Relaxed structures: Li2SiSe2S

In Li2SiSe2S, a fraction x of the S atoms was replaced by Te. Every composition used one cell of 12 atoms with 2 of these sites, and the atoms and the lattice relaxed.

Li2SiSe2S (Cmc21), relaxed in PBEsol (VASP):
{"group": "Cmc2_1", "cell": {"a": 12.324, "b": 7.025, "c": 5.931}, "sites": [["Li", "8b", 0.158, 0.1582, 0.4652], ["S", "4a", 0, 0.3619, 0.3604], ["Se", "8b", 0.1533, 0.1984, 0.8922], ["Si", "4a", 0, 0.345, 0.9864]]}

Li2SiSe2S (Cmc21), relaxed in r2SCAN (GPAW):
{"group": "Cmc2_1", "cell": {"a": 12.364, "b": 7.046, "c": 6.043}, "sites": [["Li", "8b", 0.1584, 0.159, 0.4709], ["S", "4a", 0, 0.3638, 0.353], ["Se", "8b", 0.1521, 0.1984, 0.8915], ["Si", "4a", 0, 0.3452, 0.9838]]}

Li2SiSe2S (Cmc21), relaxed in WC (SIESTA):
{"group": "Cmc2_1", "cell": {"a": 12.453, "b": 7.061, "c": 5.925}, "sites": [["Li", "8b", 0.1588, 0.1585, 0.4609], ["S", "4a", 0, 0.36, 0.3648], ["Se", "8b", 0.1532, 0.1987, 0.8932], ["Si", "4a", 0, 0.3452, 0.9885]]}

Li4Si2TeSe4S (Cm), relaxed in r2SCAN (GPAW):
{"group": "Cm", "cell": {"a": 7.151, "b": 12.241, "c": 6.489, "beta": 92.73}, "sites": [["Li", "4b", 0.1559, 0.1576, 0.4849], ["Li", "4b", 0.359, 0.322, 0.0026], ["S", "2a", 0.3588, 0, 0.3334], ["Se", "4b", 0.1857, 0.1532, 0.8818], ["Se", "4b", 0.3004, 0.345, 0.3792], ["Si", "2a", 0.1535, 0.5, 0.455], ["Si", "2a", 0.3288, 0, 0.9853], ["Te", "2a", 0.1569, 0.5, 0.8524]]}

Li4Si2TeSe4S (Cm), relaxed in HSE06 (VASP):
{"group": "Cm", "cell": {"a": 7.134, "b": 12.223, "c": 6.456, "beta": 92.77}, "sites": [["Li", "4b", 0.1547, 0.1586, 0.486], ["Li", "4b", 0.3592, 0.3219, 0.002], ["S", "2a", 0.3595, 0, 0.3329], ["Se", "4b", 0.1861, 0.153, 0.8823], ["Se", "4b", 0.3002, 0.3451, 0.3788], ["Si", "2a", 0.1531, 0.5, 0.454], ["Si", "2a", 0.3297, 0, 0.9859], ["Te", "2a", 0.1573, 0.5, 0.8522]]}

Li4Si2TeSe4S (Cm), relaxed in WC (SIESTA):
{"group": "Cm", "cell": {"a": 7.126, "b": 12.232, "c": 6.445, "beta": 92.94}, "sites": [["Li", "4b", 0.155, 0.1564, 0.4799], ["Li", "4b", 0.3612, 0.3203, 0.0023], ["S", "2a", 0.3543, 0, 0.3381], ["Se", "4b", 0.1846, 0.1546, 0.8779], ["Se", "4b", 0.2999, 0.343, 0.3796], ["Si", "2a", 0.153, 0.5, 0.4586], ["Si", "2a", 0.3289, 0, 0.987], ["Te", "2a", 0.1624, 0.5, 0.8602]]}

Li2SiTeSe2 (Cmc21), relaxed in r2SCAN (GPAW):
{"group": "Cmc2_1", "cell": {"a": 12.236, "b": 7.312, "c": 6.784}, "sites": [["Li", "8b", 0.1771, 0.1418, 0.4952], ["Se", "8b", 0.1558, 0.185, 0.125], ["Si", "4a", 0, 0.3242, 0.0401], ["Te", "4a", 0, 0.3438, 0.6578]]}

Li2SiTeSe2 (Cmc21), relaxed in HSE06 (VASP):
{"group": "Cmc2_1", "cell": {"a": 12.216, "b": 7.292, "c": 6.752}, "sites": [["Li", "8b", 0.1774, 0.1417, 0.4956], ["Se", "8b", 0.1557, 0.1853, 0.1249], ["Si", "4a", 0, 0.3245, 0.0399], ["Te", "4a", 0, 0.3437, 0.6574]]}

Li2SiTeSe2 (Cmc21), relaxed in WC (SIESTA):
{"group": "Cmc2_1", "cell": {"a": 12.171, "b": 7.279, "c": 6.774}, "sites": [["Li", "8b", 0.178, 0.1372, 0.4948], ["Se", "8b", 0.1582, 0.1865, 0.1278], ["Si", "4a", 0, 0.3261, 0.039], ["Te", "4a", 0, 0.3376, 0.6542]]}
